Relaxed structures: FePt2Ni8

The outermost plane of Pt on both faces of a (100) film of FePt2Ni8 was replaced by Mn, Co or Pd. The film has 22 atoms in its cell. They relaxed, at the in-plane lattice that an earlier step gave it.

A (100) film of FePt2Ni8, about 12 Å thick (on the ordered crystal's own axes), spin-polarized, relaxed in PBEsol:
22
Lattice="3.5848 0 0 0 5.672 0 0 0 24.6777" pbc="T T F"
Pt 0 4.6 6.581
Ni 1.792 0.589 7.2
Ni 0 2.274 7.628
Ni 1.792 3.954 8.185
Ni 0 0.095 8.757
Fe 1.792 1.786 9.244
Ni 0 3.45 9.76
Ni 1.792 5.22 10.311
Ni 0 1.253 10.871
Ni 1.792 2.895 11.429
Pt 0 4.569 12.003
Pt 1.792 0.73 12.675
Ni 0 2.404 13.249
Ni 1.792 4.046 13.807
Ni 0 0.079 14.367
Ni 1.792 1.849 14.918
Fe 0 3.513 15.434
Ni 1.792 5.204 15.92
Ni 0 1.345 16.492
Ni 1.792 3.025 17.049
Ni 0 4.71 17.478
Pt 1.792 0.699 18.097

A (100) film of FePt2Ni8, about 12 Å thick (on the ordered crystal's own axes), with Mn for the outermost Pt, spin-polarized, relaxed in PBEsol:
22
Lattice="3.5848 0 0 0 5.672 0 0 0 24.513" pbc="T T F"
Mn 0 4.542 6.549
Ni 1.792 0.579 7.132
Ni 0 2.238 7.58
Ni 1.792 3.988 8.091
Ni 0 0.023 8.663
Fe 1.792 1.778 9.162
Ni 0 3.441 9.681
Ni 1.792 5.212 10.229
Ni 0 1.25 10.785
Ni 1.792 2.892 11.348
Pt 0 4.57 11.921
Pt 1.792 0.729 12.592
Ni 0 2.407 13.165
Ni 1.792 4.048 13.728
Ni 0 0.087 14.284
Ni 1.792 1.858 14.832
Fe 0 3.521 15.351
Ni 1.792 5.276 15.85
Ni 0 1.311 16.422
Ni 1.792 3.06 16.933
Ni 0 4.72 17.381
Mn 1.792 0.757 17.964

A (100) film of FePt2Ni8, about 12 Å thick (on the ordered crystal's own axes), with Co for the outermost Pt, spin-polarized, relaxed in PBEsol:
22
Lattice="3.5848 0 0 0 5.672 0 0 0 24.513" pbc="T T F"
Co 0 4.582 6.721
Ni 1.792 0.511 7.139
Ni 0 2.28 7.545
Ni 1.792 3.95 8.065
Ni 0 0.078 8.687
Fe 1.792 1.775 9.155
Ni 0 3.443 9.674
Ni 1.792 5.218 10.231
Ni 0 1.261 10.8
Ni 1.792 2.892 11.342
Pt 0 4.568 11.916
Pt 1.792 0.731 12.597
Ni 0 2.407 13.171
Ni 1.792 4.038 13.713
Ni 0 0.081 14.282
Ni 1.792 1.856 14.839
Fe 0 3.524 15.358
Ni 1.792 5.221 15.826
Ni 0 1.349 16.448
Ni 1.792 3.018 16.968
Ni 0 4.788 17.374
Co 1.792 0.717 17.792

A (100) film of FePt2Ni8, about 12 Å thick (on the ordered crystal's own axes), with Pd for the outermost Pt, spin-polarized, relaxed in PBEsol:
22
Lattice="3.5848 0 0 0 5.672 0 0 0 24.513" pbc="T T F"
Pd 0 4.589 6.457
Ni 1.792 0.596 7.142
Ni 0 2.256 7.582
Ni 1.792 3.96 8.107
Ni 0 0.074 8.669
Fe 1.792 1.784 9.168
Ni 0 3.457 9.677
Ni 1.792 5.216 10.224
Ni 0 1.251 10.788
Ni 1.792 2.896 11.348
Pt 0 4.569 11.924
Pt 1.792 0.73 12.589
Ni 0 2.403 13.165
Ni 1.792 4.047 13.725
Ni 0 0.083 14.289
Ni 1.792 1.842 14.836
Fe 0 3.515 15.345
Ni 1.792 5.225 15.844
Ni 0 1.339 16.406
Ni 1.792 3.043 16.931
Ni 0 4.703 17.371
Pd 1.792 0.71 18.056
